Relaxed structures: Bi2Sb4Te9

In Bi2Sb4Te9, one Te atom in 18 (site 3 of 9) was replaced by P, As or Br. All runs used one cell of 30 atoms, in which the atoms and the lattice relaxed.

Bi2Sb4Te9 (P1), relaxed in LDA (CP2K):
30
Lattice="0.003 -8.6187 0.0003 10.0211 -2.1582 0.0853 1.3138 -2.1555 11.1267" pbc="T T T"
Te 3.795 -6.464 0.74
Te 3.794 -2.155 0.74
Sb 8.236 -8.621 1.536
Sb 8.235 -4.312 1.535
Bi 2.24 -8.621 2.234
Bi 2.238 -4.311 2.234
Te 6.706 -6.468 2.97
Te 6.704 -2.158 2.97
Te 10.404 -8.623 3.815
Te 10.403 -4.313 3.815
Te 4.287 -8.618 4.5
Te 4.285 -4.309 4.499
Sb 8.639 -10.777 5.276
Sb 8.638 -6.467 5.276
Bi 2.697 -6.465 5.961
Bi 2.696 -2.156 5.961
Te 7.109 -8.623 6.716
Te 7.108 -4.314 6.715
Te 10.858 -10.777 7.521
Te 10.857 -6.468 7.521
Te 4.669 -10.773 8.284
Te 4.668 -6.464 8.284
Sb 9.082 -8.621 8.963
Sb 9.08 -4.312 8.963
Sb 3.111 -8.621 9.67
Sb 3.11 -4.312 9.67
Te 7.583 -10.778 10.412
Te 7.581 -6.469 10.412
Te 11.317 -8.623 11.188
Te 11.315 -4.314 11.188

P substituting for Te (site 3 of 9) in Bi2Sb4Te9 (P1), 1 in 18, relaxed in r2SCAN+D3(BJ) (our DFT code):
30
Lattice="-0.0151 -8.5681 -0.0104 10.3972 -2.1259 0.0412 1.3129 -2.1262 11.0524" pbc="T T T"
Te 3.729 -6.401 0.668
Te 3.846 -2.168 0.7
Sb 8.816 -8.355 1.312
Sb 8.564 -4.235 1.554
Bi 2.277 -8.57 2.209
Bi 2.133 -4.26 2.152
Te 7.062 -6.434 2.851
Te 7.073 -2.133 2.852
Te 10.773 -8.568 3.742
Te 10.773 -4.263 3.757
Te 4.269 -4.299 4.34
Te 4.367 -8.579 4.442
Sb 8.838 -10.668 5.185
Sb 8.928 -6.435 5.222
Bi 2.742 -6.412 5.896
Bi 2.792 -2.141 5.941
Te 7.388 -4.291 6.644
Te 7.479 -8.557 6.676
Te 11.213 -10.703 7.38
Te 11.242 -6.405 7.395
Te 4.637 -10.713 8.282
Te 4.658 -6.463 8.261
Sb 9.379 -4.254 8.881
Sb 9.725 -8.542 9.061
Sb 3.196 -4.264 9.585
Sb 2.798 -8.362 9.738
Te 7.969 -10.646 10.299
Te 7.963 -6.441 10.312
P 11.617 -8.678 11.028
Te 11.689 -4.283 11.064

P substituting for Te (site 3 of 9) in Bi2Sb4Te9 (P1), 1 in 18, relaxed in PBE+D3(BJ) (our DFT code):
30
Lattice="-0.0449 -8.4937 -0.0215 10.0261 -2.0707 0.0555 1.2775 -2.0887 11.073" pbc="T T T"
Te 3.722 -6.345 0.665
Te 3.8 -2.149 0.682
Sb 8.402 -8.271 1.363
Sb 8.308 -4.251 1.484
Bi 2.049 -4.225 2.098
Bi 2.223 -8.494 2.209
Te 6.767 -2.066 2.818
Te 6.672 -6.336 2.88
Te 10.357 -8.446 3.78
Te 10.375 -4.186 3.8
Te 4.246 -4.23 4.32
Te 4.347 -8.498 4.426
Sb 8.47 -10.546 5.192
Sb 8.523 -6.332 5.258
Bi 2.713 -6.336 5.879
Bi 2.752 -2.104 5.943
Te 6.973 -4.184 6.687
Te 7.086 -8.446 6.772
Te 10.792 -10.549 7.4
Te 10.826 -6.296 7.42
Te 4.521 -10.584 8.324
Te 4.62 -6.373 8.258
Sb 9.012 -4.16 8.897
Sb 9.284 -8.414 9.079
Sb 3.003 -4.268 9.637
Sb 2.799 -8.289 9.706
Te 7.541 -10.505 10.353
Te 7.564 -6.324 10.358
P 11.231 -8.46 11.073
Te 11.282 -4.183 11.097

P substituting for Te (site 3 of 9) in Bi2Sb4Te9 (P1), 1 in 18, relaxed in LDA (CP2K):
30
Lattice="-0.0479 -8.5086 -0.0237 9.9602 -2.0706 0.0665 1.2809 -2.0892 11.0623" pbc="T T T"
Te 3.685 -6.357 0.675
Te 3.771 -2.148 0.698
Sb 8.357 -8.272 1.361
Sb 8.223 -4.229 1.511
Bi 2.056 -4.23 2.112
Bi 2.203 -8.505 2.209
Te 6.71 -2.074 2.845
Te 6.635 -6.345 2.889
Te 10.299 -8.456 3.774
Te 10.315 -4.192 3.794
Te 4.213 -4.239 4.334
Te 4.293 -8.511 4.429
Sb 8.428 -10.56 5.196
Sb 8.488 -6.336 5.254
Bi 2.688 -6.341 5.874
Bi 2.727 -2.105 5.94
Te 7.043 -8.456 6.746
Te 6.95 -4.192 6.681
Te 10.729 -10.562 7.406
Te 10.766 -6.306 7.43
Te 4.584 -6.383 8.241
Te 4.508 -10.608 8.286
Sb 8.973 -4.163 8.9
Sb 9.225 -8.425 9.077
Sb 3.026 -4.243 9.614
Sb 2.778 -8.293 9.706
Te 7.506 -10.521 10.346
Te 7.523 -6.327 10.353
P 11.161 -8.505 11.07
Te 11.22 -4.188 11.1

As substituting for Te (site 3 of 9) in Bi2Sb4Te9 (P1), 1 in 18, relaxed in r2SCAN+D3(BJ) (our DFT code):
30
Lattice="0.0118 -8.5628 0.0176 10.4082 -2.1543 0.0485 1.3215 -2.1653 11.0756" pbc="T T T"
Te 3.832 -6.411 0.718
Te 3.769 -2.172 0.684
Sb 8.823 -4.446 1.396
Sb 8.598 -8.568 1.527
Bi 2.295 -8.584 2.236
Bi 2.161 -4.292 2.172
Te 7.084 -6.398 2.89
Te 7.089 -2.128 2.865
Te 10.777 -8.578 3.79
Te 10.812 -4.288 3.772
Te 4.308 -4.287 4.397
Te 4.388 -8.56 4.462
Sb 8.903 -10.681 5.223
Sb 8.937 -6.469 5.246
Bi 2.759 -6.448 5.935
Bi 2.814 -2.154 5.947
Te 7.49 -8.558 6.716
Te 7.41 -4.278 6.666
Te 11.274 -10.727 7.443
Te 11.245 -6.426 7.418
Te 4.678 -10.721 8.329
Te 4.685 -6.419 8.287
Sb 9.409 -4.309 8.905
Sb 9.679 -8.594 9.046
Sb 3.158 -8.594 9.626
Sb 2.91 -4.476 9.742
Te 7.976 -10.697 10.357
Te 8.005 -6.466 10.352
Te 11.717 -12.859 11.111
As 11.688 -8.557 11.097

As substituting for Te (site 3 of 9) in Bi2Sb4Te9 (P1), 1 in 18, relaxed in PBE+D3(BJ) (our DFT code):
30
Lattice="0.0125 -8.5271 0.0188 10.0615 -2.1467 0.0909 1.3226 -2.158 11.0739" pbc="T T T"
Te 3.801 -6.384 0.709
Te 3.799 -2.157 0.69
Sb 8.387 -8.449 1.491
Sb 8.401 -4.371 1.494
Bi 2.12 -4.265 2.14
Bi 2.277 -8.54 2.243
Te 6.739 -6.407 2.946
Te 6.787 -2.143 2.871
Te 10.435 -8.552 3.845
Te 10.443 -4.279 3.84
Te 4.318 -4.277 4.375
Te 4.405 -8.557 4.457
Sb 8.589 -10.657 5.262
Sb 8.608 -6.428 5.303
Bi 2.768 -6.415 5.911
Bi 2.789 -2.16 5.951
Te 7.054 -4.273 6.731
Te 7.145 -8.55 6.799
Te 10.913 -10.697 7.476
Te 10.909 -6.424 7.466
Te 4.695 -6.423 8.272
Te 4.648 -10.689 8.357
Sb 9.095 -4.294 8.933
Sb 9.304 -8.564 9.074
Sb 3.01 -8.47 9.68
Sb 2.997 -4.391 9.682
Te 7.646 -10.67 10.417
Te 7.648 -6.451 10.407
As 11.357 -8.57 11.136
Te 11.364 -4.305 11.134

As substituting for Te (site 3 of 9) in Bi2Sb4Te9 (P1), 1 in 18, relaxed in LDA (CP2K):
30
Lattice="0.019 -8.535 0.0221 10.0007 -2.1566 0.1199 1.3464 -2.1653 11.0521" pbc="T T T"
Te 3.777 -6.39 0.722
Te 3.762 -2.159 0.698
Sb 8.333 -8.477 1.526
Sb 8.375 -4.4 1.51
Bi 2.117 -4.272 2.142
Bi 2.278 -8.552 2.25
Te 6.758 -2.153 2.9
Te 6.716 -6.418 2.972
Te 10.39 -8.565 3.86
Te 10.397 -4.291 3.851
Te 4.293 -4.28 4.374
Te 4.386 -8.567 4.456
Sb 8.568 -10.673 5.277
Sb 8.583 -6.445 5.322
Bi 2.769 -6.427 5.899
Bi 2.781 -2.165 5.94
Te 7.042 -4.282 6.74
Te 7.128 -8.565 6.807
Te 10.883 -10.715 7.497
Te 10.871 -6.442 7.482
Te 4.634 -10.698 8.334
Te 4.68 -6.428 8.251
Sb 9.073 -4.309 8.941
Sb 9.284 -8.584 9.089
Sb 3.034 -8.494 9.662
Sb 2.99 -4.415 9.678
Te 7.636 -10.693 10.423
Te 7.641 -6.467 10.414
As 11.32 -8.581 11.149
Te 11.329 -4.318 11.146

Br substituting for Te (site 3 of 9) in Bi2Sb4Te9 (P1), 1 in 18, relaxed in r2SCAN+D3(BJ) (our DFT code) (doubtful):
30
Lattice="0.0088 -8.7445 0.0106 10.3763 -2.1965 0.074 1.3463 -2.2011 11.156" pbc="T T T"
Te 3.812 -2.179 0.744
Te 3.851 -6.576 0.756
Sb 8.473 -4.337 1.527
Sb 8.521 -8.788 1.553
Bi 2.241 -8.744 2.248
Bi 2.312 -4.386 2.259
Te 7.091 -2.185 2.908
Te 7.061 -6.574 2.972
Te 10.791 -8.754 3.807
Te 10.772 -4.397 3.793
Te 4.283 -8.764 4.548
Te 4.268 -4.368 4.496
Sb 9.095 -10.963 5.343
Sb 9.022 -6.555 5.274
Bi 2.709 -6.576 5.996
Bi 2.636 -2.188 5.957
Te 7.52 -4.38 6.689
Te 7.519 -8.775 6.754
Te 11.221 -10.943 7.545
Te 11.216 -6.583 7.535
Te 4.719 -6.557 8.316
Te 4.677 -10.968 8.351
Sb 9.352 -8.753 8.969
Sb 9.459 -4.401 8.985
Sb 3.294 -8.796 9.704
Sb 3.218 -4.359 9.69
Te 7.945 -10.969 10.419
Te 7.912 -6.56 10.409
Br 1.375 -6.578 11.159
Te 11.702 -4.394 11.202

Br substituting for Te (site 3 of 9) in Bi2Sb4Te9 (P1), 1 in 18, relaxed in PBE+D3(BJ) (our DFT code):
30
Lattice="-0.0025 -8.6679 -0.0056 9.9879 -2.164 0.0887 1.3133 -2.1593 11.1999" pbc="T T T"
Te 3.84 -6.508 0.743
Te 3.814 -2.158 0.735
Sb 8.13 -4.291 1.548
Sb 8.156 -8.693 1.562
Bi 2.227 -8.662 2.239
Bi 2.283 -4.342 2.258
Te 6.659 -6.5 2.994
Te 6.693 -2.157 2.961
Te 10.373 -8.661 3.831
Te 10.363 -4.333 3.824
Te 4.279 -8.668 4.54
Te 4.26 -4.324 4.504
Sb 8.664 -10.843 5.347
Sb 8.625 -6.482 5.302
Bi 2.665 -6.505 6.013
Bi 2.621 -2.153 5.98
Te 7.088 -4.325 6.748
Te 7.092 -8.667 6.786
Te 10.812 -10.824 7.586
Te 10.81 -6.494 7.581
Te 4.642 -10.838 8.346
Te 4.689 -6.487 8.325
Sb 8.972 -8.648 9.007
Sb 9.047 -4.33 9.033
Sb 3.186 -8.696 9.724
Sb 3.149 -4.3 9.715
Te 7.527 -10.837 10.479
Te 7.505 -6.48 10.474
Br 1.318 -6.495 11.182
Te 11.284 -4.322 11.256

Br substituting for Te (site 3 of 9) in Bi2Sb4Te9 (P1), 1 in 18, relaxed in LDA (CP2K):
30
Lattice="0.0004 -8.6522 -0.0022 9.9293 -2.1636 0.0926 1.3097 -2.1603 11.185" pbc="T T T"
Te 3.787 -2.156 0.743
Te 3.812 -6.497 0.753
Sb 8.111 -8.682 1.567
Sb 8.085 -4.287 1.552
Bi 2.22 -8.648 2.242
Bi 2.276 -4.335 2.262
Te 6.621 -6.492 2.997
Te 6.653 -2.158 2.96
Te 10.322 -8.651 3.827
Te 10.312 -4.33 3.822
Te 4.244 -8.653 4.541
Te 4.226 -4.321 4.502
Sb 8.628 -10.829 5.341
Sb 8.588 -6.476 5.297
Bi 2.648 -6.496 6.004
Bi 2.606 -2.152 5.971
Te 7.057 -4.323 6.738
Te 7.062 -8.655 6.78
Te 10.757 -10.811 7.578
Te 10.754 -6.488 7.575
Te 4.612 -10.821 8.337
Te 4.655 -6.48 8.311
Sb 8.929 -8.639 8.996
Sb 9.001 -4.329 9.024
Sb 3.168 -8.685 9.717
Sb 3.132 -4.296 9.706
Te 7.489 -10.822 10.471
Te 7.468 -6.477 10.464
Br 1.312 -6.488 11.172
Te 11.222 -4.323 11.251
